Computed properties of Al3In4N4P3 (Imm2)

Al3In4N4P3 was modelled from Al3B4N4P3 (Imm2; itself made from BN by substitution) by replacing B by In.

Structure relaxed by r2SCAN+rVV10 in the program VASP. Relaxed separately: rev-vdW-DF2 (VASP).

Computing times, on virtual CPUs of a shared Intel Xeon server
Method | k-points | One run
r2SCAN+rVV10 (VASP) | 9×9×9 | 4.8 min on 16 CPUs
rev-vdW-DF2 (VASP) | 9×9×9 | 2.6 min on 16 CPUs
OFR2 (VASP) | 9×9×9 | 7 min on 8 CPUs
One run is the wall time to compute the 14-atom cell from scratch, at fixed geometry with those k-points, plus any analysis of its bands, orbitals and charges, which differs between methods.

An atom moved by 1.4 Å as the cell relaxed, so its bonds may not be those that it was built with. The cell's proportions changed by 41% as it relaxed. The formation energy's elemental references include orthorhombic P. The density of states is a broadened average over interpolated bands, and can be 20% or more from the value at the Fermi level itself.

The crystal is orthorhombic (Imm2). Its primitive cell in extended XYZ format, in Å:
14
Lattice="0 -3.661 0 -3.6603 0 0 1.8302 -1.8305 -17.8917" pbc="T T T"
In -1.83 -1.831 -17.672
In -1.83 -1.831 -7.759
In 0 -3.661 -10.132
In 0 -3.661 -15.244
N -1.83 -3.661 -6.554
N 0 -1.831 -8.945
N -1.83 -3.661 -11.335
N -1.83 -3.661 -16.46
Al -1.83 -1.831 -2.862
Al 0 -3.661 -5.702
Al -1.83 -1.831 -12.195
P -1.83 -3.661 -1.455
P 0 -1.831 -4.285
P 0 -1.831 -13.587

Property | Method and value
Formation energy (eV/atom) | r2SCAN+rVV10 gives −0.411, rev-vdW-DF2 gives −0.293
Volume per atom (Å³) | r2SCAN+rVV10 gives 17.13, rev-vdW-DF2 gives 17.44
Density of states within 0.4 eV of E_F (states/eV per atom) | r2SCAN+rVV10 gives 0.06, rev-vdW-DF2 gives 0.07

It has no band gap in r2SCAN+rVV10, and the states at the Fermi level are mainly P p.